Relaxed structures: VSiC2

In VSiC2, every V atom was replaced by Ti, Nb, Hf or Ta. Each began in the structure of VSiC2, and the atoms and the lattice relaxed within its symmetry.

HfSiC2 (P63mc), held on the lattice of VSiC2, relaxed in PBEsol (Quantum ESPRESSO):
{"group": "P6_3mc", "cell": {"a": 3.099, "c": 10.447}, "sites": [["C", "2a", 0, 0, 0.0166], ["C", "2b", "1/3", "2/3", 0.7319], ["Hf", "2a", 0, 0, 0.3137], ["Si", "2b", "1/3", "2/3", 0.5619]]}
